Hg6S2Se3Te (P3m1)

Hg6S2Se3Te was built from Cd6S2Se3Te (P3m1; itself made from CdSe by substitution) by replacing Cd by Hg.

The geometry is from LDA (our DFT code, 420 eV cutoff) under symmetry constraints. Values from the machine-learned potential PET-MAD-S 1.6 and r2SCAN+D4 (VASP) follow a separate relaxation.

Computing times, on virtual CPUs of a shared Intel Xeon (Granite Rapids) server
Method | k-points | One run
LDA (our DFT code) | 7×7×1 | 93 s on 1 CPU
r2SCAN+D4 (VASP) | 7×7×1 | not given
PBE0+D3(BJ) (our DFT code) | 4×4×1 | 4.2 min on 2 CPUs
PET-MAD-S 1.6 | n/a | under 1 s on 1 CPU
One run is the wall time to compute the 12-atom cell from scratch, at fixed geometry with those k-points, plus any analysis of its bands, orbitals and charges, which differs between methods.

The formation energy's elemental references include the S8 molecule.

Formation energy (eV/atom): LDA gives −0.184, PET-MAD-S 1.6 gives −0.221
Volume per atom (Å³): LDA gives 27.58, PET-MAD-S 1.6 gives 29.44, r2SCAN+D4 gives 29.09
Bulk modulus (GPa): LDA gives 57, PET-MAD-S 1.6 gives 47
Shear modulus (GPa): LDA gives 14, PET-MAD-S 1.6 gives 14
Debye temperature from elasticity (K): LDA gives 148, PET-MAD-S 1.6 gives 144
Highest TO phonon at Γ (cm⁻¹): LDA gives 260, PET-MAD-S 1.6 gives 245

It has no band gap in LDA. The force field Stillinger-Weber disagrees on the highest TO phonon at Γ, giving 334 cm⁻¹.

At 0 K, LDA finds no imaginary vibration at the zone centre.

The crystal is trigonal (P3m1). Its primitive cell in extended XYZ format, in Å:
12
Lattice="4.2659 0 0 -2.133 3.6944 0 0 0 21.0019" pbc="T T T"
S 0 0 13.274
S 0 0 20.045
Se 2.133 1.231 2.392
Se 2.133 1.231 9.849
Se 2.133 1.231 16.623
Hg 0 0 3.294
Hg 2.133 1.231 7.252
Hg 0 0 10.753
Hg 2.133 1.231 13.985
Hg 0 0 17.516
Hg 2.133 1.231 20.745
Te 0 0 6.073